Relaxed structures: Hf3S4SeTe

Sheets with different numbers of (001) layers were taken from layered Hf3S4SeTe, stacked as in the bulk. Indices refer to the conventional cell of the ordered crystal (Cm). Each sheet stands free in vacuum, and its atoms and in-plane lattice relaxed.

Hf3S4SeTe (Cm), relaxed in rVV10 (our DFT code):
{"group": "Cm", "cell": {"a": 19.429, "b": 3.744, "c": 6.195, "beta": 90.35}, "sites": [["Hf", "2a", 0.1683, 0.5, 0.0152], ["Hf", "2a", 0.335, 0, 0.016], ["Hf", "2a", 0.4968, 0.5, 0.0135], ["S", "2a", 0.0565, 0.5, 0.2323], ["S", "2a", 0.2227, 0, 0.2374], ["S", "2a", 0.3888, 0.5, 0.2481], ["S", "2a", 0.4428, 0, 0.781], ["Se", "2a", 0.2802, 0.5, 0.7509], ["Te", "2a", 0.1089, 0, 0.7055]]}

Hf3S4SeTe (Cm), relaxed in vdW-DF3-opt2 (Quantum ESPRESSO):
{"group": "Cm", "cell": {"a": 19.103, "b": 3.676, "c": 6.151, "beta": 90.31}, "sites": [["Hf", "2a", 0.1684, 0.5, 0.0145], ["Hf", "2a", 0.335, 0, 0.0156], ["Hf", "2a", 0.4967, 0.5, 0.0135], ["S", "2a", 0.0566, 0.5, 0.2342], ["S", "2a", 0.2226, 0, 0.2392], ["S", "2a", 0.3887, 0.5, 0.2494], ["S", "2a", 0.4429, 0, 0.779], ["Se", "2a", 0.2802, 0.5, 0.7502], ["Te", "2a", 0.1088, 0, 0.7044]]}

Hf3S4SeTe (Cm), relaxed in r2SCAN+D3(BJ)-ATM (our DFT code):
{"group": "Cm", "cell": {"a": 19.251, "b": 3.71, "c": 6.272, "beta": 90.39}, "sites": [["Hf", "2a", 0.1683, 0.5, 0.0128], ["Hf", "2a", 0.3349, 0, 0.0159], ["Hf", "2a", 0.497, 0.5, 0.0133], ["S", "2a", 0.0568, 0.5, 0.2265], ["S", "2a", 0.2224, 0, 0.2305], ["S", "2a", 0.3889, 0.5, 0.2417], ["S", "2a", 0.4427, 0, 0.7877], ["Se", "2a", 0.2803, 0.5, 0.7592], ["Te", "2a", 0.1087, 0, 0.7123]]}

A sheet of Hf3S4SeTe (Cm), 1 layer, relaxed in HSE06+D3 (VASP):
9
Lattice="9.7609 -0.0019 0 -0.6997 3.631 0 0 0 16.3615" pbc="T T F"
Te 2.046 0.394 6.498
Se 4.942 2.835 6.814
S 8.351 1.609 7.02
Hf 6.3 1.214 8.422
Hf 2.811 2.425 8.387
Hf 9.012 3.62 8.427
S 4.164 0.802 9.752
S 0.726 2.023 9.76
S 6.954 3.223 9.839

A sheet of Hf3S4SeTe (Cm), 1 layer, relaxed in rVV10 (our DFT code):
9
Lattice="9.8964 -0.0004 0 -0.7089 3.6784 0 0 0 16.3615" pbc="T T F"
Te 2.073 0.399 6.466
Se 5.008 2.873 6.783
S 8.468 1.632 7.001
Hf 6.39 1.231 8.425
Hf 2.851 2.457 8.401
Hf 9.137 3.668 8.432
S 4.224 0.814 9.772
S 0.737 2.049 9.78
S 7.05 3.266 9.859

A sheet of Hf3S4SeTe (Cm), 1 layer, relaxed in r2SCAN+D3(BJ) (our DFT code):
9
Lattice="9.806 -0.0005 0 -0.7024 3.6451 0 0 0 16.3615" pbc="T T F"
Te 2.055 0.396 6.491
Se 4.967 2.847 6.815
S 8.387 1.616 7.019
Hf 6.33 1.22 8.427
Hf 2.826 2.435 8.387
Hf 9.053 3.635 8.427
S 4.182 0.806 9.752
S 0.73 2.031 9.758
S 6.988 3.237 9.843

A sheet of Hf3S4SeTe (Cm), 1 layer, relaxed in vdW-DF3-opt2 (Quantum ESPRESSO):
9
Lattice="9.74 0.0015 0 -0.697 3.6166 0 0 0 16.3615" pbc="T T F"
Te 2.037 0.393 6.478
Se 4.929 2.825 6.792
S 8.335 1.606 7.001
Hf 6.289 1.212 8.424
Hf 2.81 2.417 8.395
Hf 8.991 3.608 8.432
S 4.158 0.801 9.768
S 0.727 2.016 9.774
S 6.939 3.213 9.854

A sheet of Hf3S4SeTe (Cm), 1 layer, relaxed in r2SCAN+D3(BJ)-ATM (our DFT code):
9
Lattice="9.8092 -0.0009 0 -0.7028 3.6469 0 0 0 16.3615" pbc="T T F"
Te 2.055 0.396 6.493
Se 4.968 2.849 6.816
S 8.389 1.617 7.019
Hf 6.332 1.22 8.427
Hf 2.827 2.436 8.387
Hf 9.056 3.636 8.426
S 4.183 0.806 9.751
S 0.73 2.032 9.757
S 6.99 3.238 9.842

A sheet of Hf3S4SeTe (Cm), 2 layers, relaxed in HSE06+D3 (VASP):
18
Lattice="9.7555 -0.0013 0 -0.6991 3.6277 0 0 0 22.5562" pbc="T T F"
Te 2.047 0.395 6.394
Se 4.949 2.835 6.728
S 8.339 1.607 6.922
Hf 6.299 1.214 8.346
Hf 2.814 2.424 8.283
Hf 9.006 3.617 8.322
S 4.157 0.801 9.659
S 0.726 2.021 9.651
S 6.962 3.223 9.755
Te 2.013 0.388 12.811
Se 4.887 2.823 13.095
S 8.31 1.601 13.296
Hf 6.257 1.206 14.694
Hf 2.769 2.415 14.696
Hf 8.965 3.609 14.713
S 4.136 0.797 16.052
S 0.677 2.012 16.056
S 6.906 3.212 16.116

A sheet of Hf3S4SeTe (Cm), 2 layers, relaxed in rVV10 (our DFT code):
18
Lattice="9.8943 -0.0002 0 -0.7086 3.6773 0 0 0 22.5562" pbc="T T F"
Te 2.074 0.4 6.445
Se 5.024 2.875 6.797
S 8.45 1.628 6.994
Hf 2.857 2.457 8.375
Hf 9.13 3.666 8.409
Hf 6.391 1.232 8.458
S 0.735 2.049 9.749
S 4.212 0.812 9.771
S 7.066 3.269 9.882
Te 2.049 0.395 12.711
Se 4.946 2.86 12.963
S 8.435 1.625 13.172
Hf 6.35 1.224 14.588
Hf 2.81 2.448 14.64
Hf 9.091 3.659 14.626
S 4.211 0.811 15.989
S 0.68 2.038 15.99
S 6.999 3.256 16.032

A sheet of Hf3S4SeTe (Cm), 2 layers, relaxed in r2SCAN+D3(BJ) (our DFT code):
18
Lattice="9.7987 -0.0007 0 -0.702 3.6426 0 0 0 22.5562" pbc="T T F"
Te 2.059 0.397 6.461
Se 4.978 2.848 6.811
S 8.37 1.613 6.995
Hf 6.329 1.22 8.436
Hf 2.83 2.434 8.356
Hf 9.045 3.632 8.39
S 4.174 0.804 9.737
S 0.728 2.029 9.716
S 7 3.238 9.842
Te 2.024 0.39 12.746
Se 4.903 2.834 13.014
S 8.346 1.608 13.209
Hf 6.285 1.211 14.611
Hf 2.782 2.425 14.633
Hf 9.002 3.624 14.636
S 4.16 0.802 15.981
S 0.674 2.019 15.982
S 6.933 3.225 16.035

A sheet of Hf3S4SeTe (Cm), 2 layers, relaxed in vdW-DF3-opt2 (Quantum ESPRESSO):
18
Lattice="9.7329 0.0021 0 -0.6962 3.6129 0 0 0 22.5562" pbc="T T F"
Te 2.053 0.396 6.48
Se 4.956 2.829 6.829
S 8.327 1.605 7.015
Hf 2.827 2.418 8.398
Hf 8.993 3.607 8.431
Hf 6.3 1.214 8.478
S 4.157 0.801 9.798
S 0.738 2.016 9.772
S 6.967 3.216 9.902
Te 2.002 0.386 12.694
Se 4.852 2.808 12.949
S 8.284 1.596 13.145
Hf 6.231 1.201 14.565
Hf 2.753 2.404 14.609
Hf 8.927 3.594 14.599
S 4.129 0.796 15.963
S 0.656 2 15.96
S 6.873 3.198 16.005

A sheet of Hf3S4SeTe (Cm), 2 layers, relaxed in r2SCAN+D3(BJ)-ATM (our DFT code):
18
Lattice="9.8057 -0.0006 0 -0.7025 3.6452 0 0 0 22.5562" pbc="T T F"
Te 2.06 0.397 6.442
Se 4.981 2.85 6.79
S 8.377 1.614 6.975
Hf 2.833 2.436 8.336
Hf 6.334 1.221 8.413
Hf 9.052 3.635 8.371
S 4.178 0.805 9.715
S 0.73 2.031 9.696
S 7.004 3.24 9.819
Te 2.024 0.39 12.764
Se 4.908 2.836 13.036
S 8.351 1.609 13.233
Hf 6.289 1.212 14.634
Hf 2.784 2.427 14.651
Hf 9.008 3.626 14.658
S 4.161 0.802 16
S 0.676 2.02 16.001
S 6.938 3.227 16.057
